Relaxed structures: Ga2AlN2P

In Ga2AlN2P, every P atom was replaced by As or Sb. Each began in the structure of Ga2AlN2P, and the atoms and the lattice relaxed within its symmetry.

Ga2AlN2P (Cm), relaxed in PBEsol:
{"group": "Cm", "cell": {"a": 11.209, "b": 3.366, "c": 4.737, "beta": 114.3}, "sites": [["Al", "2a", 0.4775, 0.5, 0.943], ["Ga", "2a", 0.1674, 0.5, 0.7324], ["Ga", "2a", 0.3547, 0, 0.3263], ["N", "2a", 0.3422, 0.5, 0.0859], ["N", "2a", 0.4932, 0, 0.7535], ["P", "2a", 0.165, 0, 0.4089]]}

Ga2AlN2P (Cm), relaxed in r2SCAN:
{"group": "Cm", "cell": {"a": 11.219, "b": 3.37, "c": 4.738, "beta": 114.27}, "sites": [["Al", "2a", 0.4778, 0.5, 0.9442], ["Ga", "2a", 0.1674, 0.5, 0.731], ["Ga", "2a", 0.3544, 0, 0.3264], ["N", "2a", 0.3424, 0.5, 0.0853], ["N", "2a", 0.4932, 0, 0.7539], ["P", "2a", 0.1649, 0, 0.4091]]}

Ga2AlN2P (Cm), relaxed in HSE06:
{"group": "Cm", "cell": {"a": 11.217, "b": 3.366, "c": 4.741, "beta": 114.29}, "sites": [["Al", "2a", 0.4774, 0.5, 0.9437], ["Ga", "2a", 0.1674, 0.5, 0.7326], ["Ga", "2a", 0.355, 0, 0.3263], ["N", "2a", 0.3424, 0.5, 0.0855], ["N", "2a", 0.4931, 0, 0.7536], ["P", "2a", 0.1648, 0, 0.4083]]}

Ga2AlN2P (Cm), relaxed in HISS+SOC:
{"group": "Cm", "cell": {"a": 11.153, "b": 3.346, "c": 4.716, "beta": 114.34}, "sites": [["Al", "2a", 0.4774, 0.5, 0.9439], ["Ga", "2a", 0.1674, 0.5, 0.7321], ["Ga", "2a", 0.3547, 0, 0.3262], ["N", "2a", 0.3421, 0.5, 0.086], ["N", "2a", 0.4933, 0, 0.7525], ["P", "2a", 0.1651, 0, 0.4093]]}

Ga2AlN2As (Cm), relaxed in r2SCAN:
{"group": "Cm", "cell": {"a": 11.361, "b": 3.413, "c": 4.794, "beta": 114.16}, "sites": [["Al", "2a", 0.4738, 0.5, 0.9344], ["As", "2a", 0.1646, 0, 0.4075], ["Ga", "2a", 0.1676, 0.5, 0.7447], ["Ga", "2a", 0.3585, 0, 0.325], ["N", "2a", 0.3435, 0.5, 0.086], ["N", "2a", 0.4919, 0, 0.7524]]}

Ga2AlN2As (Cm), relaxed in HSE06:
{"group": "Cm", "cell": {"a": 11.357, "b": 3.409, "c": 4.795, "beta": 114.18}, "sites": [["Al", "2a", 0.4734, 0.5, 0.9336], ["As", "2a", 0.1646, 0, 0.407], ["Ga", "2a", 0.1676, 0.5, 0.7464], ["Ga", "2a", 0.3591, 0, 0.3247], ["N", "2a", 0.3436, 0.5, 0.0864], ["N", "2a", 0.4918, 0, 0.7519]]}

Ga2AlN2As (Cm), relaxed in HISS+SOC:
{"group": "Cm", "cell": {"a": 11.29, "b": 3.389, "c": 4.769, "beta": 114.24}, "sites": [["Al", "2a", 0.4735, 0.5, 0.9343], ["As", "2a", 0.1649, 0, 0.408], ["Ga", "2a", 0.1676, 0.5, 0.7454], ["Ga", "2a", 0.3587, 0, 0.3247], ["N", "2a", 0.3433, 0.5, 0.0868], ["N", "2a", 0.492, 0, 0.7508]]}

Ga2AlN2Sb (Cm), relaxed in PBEsol:
{"group": "Cm", "cell": {"a": 12.524, "b": 3.161, "c": 5.027, "beta": 112.58}, "sites": [["Al", "2a", 0.4594, 0.5, 0.8997], ["Ga", "2a", 0.1689, 0.5, 0.8482], ["Ga", "2a", 0.3736, 0, 0.3216], ["N", "2a", 0.3563, 0.5, 0.0874], ["N", "2a", 0.4771, 0, 0.7201], ["Sb", "2a", 0.1647, 0, 0.373]]}

Ga2AlN2Sb (Cm), relaxed in r2SCAN:
{"group": "Cm", "cell": {"a": 12.611, "b": 3.173, "c": 5.005, "beta": 112.32}, "sites": [["Al", "2a", 0.4594, 0.5, 0.9007], ["Ga", "2a", 0.1704, 0.5, 0.8458], ["Ga", "2a", 0.3731, 0, 0.3228], ["N", "2a", 0.357, 0.5, 0.0891], ["N", "2a", 0.4757, 0, 0.7217], ["Sb", "2a", 0.1644, 0, 0.3699]]}

Ga2AlN2Sb (Cm), relaxed in HSE06:
{"group": "Cm", "cell": {"a": 12.42, "b": 3.197, "c": 4.995, "beta": 112.71}, "sites": [["Al", "2a", 0.4604, 0.5, 0.9031], ["Ga", "2a", 0.1684, 0.5, 0.8355], ["Ga", "2a", 0.3725, 0, 0.3218], ["N", "2a", 0.3548, 0.5, 0.0873], ["N", "2a", 0.479, 0, 0.7251], ["Sb", "2a", 0.1649, 0, 0.3773]]}

Ga2AlN2Sb (Cm), relaxed in HISS+SOC:
{"group": "Cm", "cell": {"a": 12.326, "b": 3.18, "c": 4.966, "beta": 112.7}, "sites": [["Al", "2a", 0.4607, 0.5, 0.9037], ["Ga", "2a", 0.1684, 0.5, 0.8321], ["Ga", "2a", 0.3723, 0, 0.322], ["N", "2a", 0.3547, 0.5, 0.0884], ["N", "2a", 0.479, 0, 0.7249], ["Sb", "2a", 0.165, 0, 0.3789]]}

Ga2AlN2As (Cm), held on the lattice of Ga2AlN2P, relaxed in PBEsol:
{"group": "Cm", "cell": {"a": 11.209, "b": 3.367, "c": 4.736, "beta": 114.3}, "sites": [["Al", "2a", 0.4729, 0.5, 0.9306], ["As", "2a", 0.1646, 0, 0.4056], ["Ga", "2a", 0.1675, 0.5, 0.75], ["Ga", "2a", 0.3596, 0, 0.3238], ["N", "2a", 0.3439, 0.5, 0.088], ["N", "2a", 0.4915, 0, 0.7519]]}

Ga2AlN2As (Cm), held on the lattice of Ga2AlN2P, relaxed in r2SCAN:
{"group": "Cm", "cell": {"a": 11.22, "b": 3.37, "c": 4.738, "beta": 114.27}, "sites": [["Al", "2a", 0.4737, 0.5, 0.9332], ["As", "2a", 0.1646, 0, 0.4066], ["Ga", "2a", 0.1675, 0.5, 0.7462], ["Ga", "2a", 0.3587, 0, 0.3243], ["N", "2a", 0.3437, 0.5, 0.0869], ["N", "2a", 0.4917, 0, 0.7527]]}

Ga2AlN2As (Cm), held on the lattice of Ga2AlN2P, relaxed in HSE06:
{"group": "Cm", "cell": {"a": 11.217, "b": 3.366, "c": 4.74, "beta": 114.29}, "sites": [["Al", "2a", 0.4732, 0.5, 0.9324], ["As", "2a", 0.1645, 0, 0.4061], ["Ga", "2a", 0.1675, 0.5, 0.748], ["Ga", "2a", 0.3594, 0, 0.3241], ["N", "2a", 0.3437, 0.5, 0.0871], ["N", "2a", 0.4917, 0, 0.7523]]}

Ga2AlN2As (Cm), held on the lattice of Ga2AlN2P, relaxed in HISS+SOC:
{"group": "Cm", "cell": {"a": 11.153, "b": 3.347, "c": 4.715, "beta": 114.34}, "sites": [["Al", "2a", 0.4733, 0.5, 0.9331], ["As", "2a", 0.1648, 0, 0.407], ["Ga", "2a", 0.1675, 0.5, 0.747], ["Ga", "2a", 0.359, 0, 0.3241], ["N", "2a", 0.3434, 0.5, 0.0875], ["N", "2a", 0.4919, 0, 0.7514]]}
